Relaxed structures: Ag2TaNbO6

A uniaxial stress strained Ag2TaNbO6 along [0001]. Positive strain is tensile. The atoms and the rest of the lattice relaxed, so that the only stress is the imposed one.

Ag2TaNbO6 (R-3), -1% uniaxial strain along [0001], relaxed in PBEsol (VASP):
{"group": "R-3", "cell": {"a": 5.49, "c": 13.687}, "sites": [["Ag", "6c", 0, 0, 0.2501], ["Nb", "3b", 0, 0, 0.5], ["O", "18f", 0.0003, 0.4304, 0.2499], ["Ta", "3a", 0, 0, 0]]}

Ag2TaNbO6 (R-3), +1% uniaxial strain along [0001], relaxed in PBEsol (VASP):
{"group": "R-3", "cell": {"a": 5.45, "c": 13.964}, "sites": [["Ag", "6c", 0, 0, 0.2501], ["Nb", "3b", 0, 0, 0.5], ["O", "18f", 0.0003, 0.57, 0.25], ["Ta", "3a", 0, 0, 0]]}

Ag2TaNbO6 (R-3), +2% uniaxial strain along [0001], relaxed in PBEsol (VASP):
{"group": "R-3", "cell": {"a": 5.431, "c": 14.102}, "sites": [["Ag", "6c", 0, 0, 0.25], ["Nb", "3b", 0, 0, 0.5], ["O", "18f", 0.0003, 0.4304, 0.25], ["Ta", "3a", 0, 0, 0]]}

Ag2TaNbO6 (R-3), +2% uniaxial strain along [0001], other dimensions held, relaxed in PBEsol (VASP):
{"group": "R-3", "cell": {"a": 5.469, "c": 14.102}, "sites": [["Ag", "6c", 0, 0, 0.2501], ["Nb", "3b", 0, 0, 0.5], ["O", "18f", 0.0003, 0.5673, 0.25], ["Ta", "3a", 0, 0, 0]]}
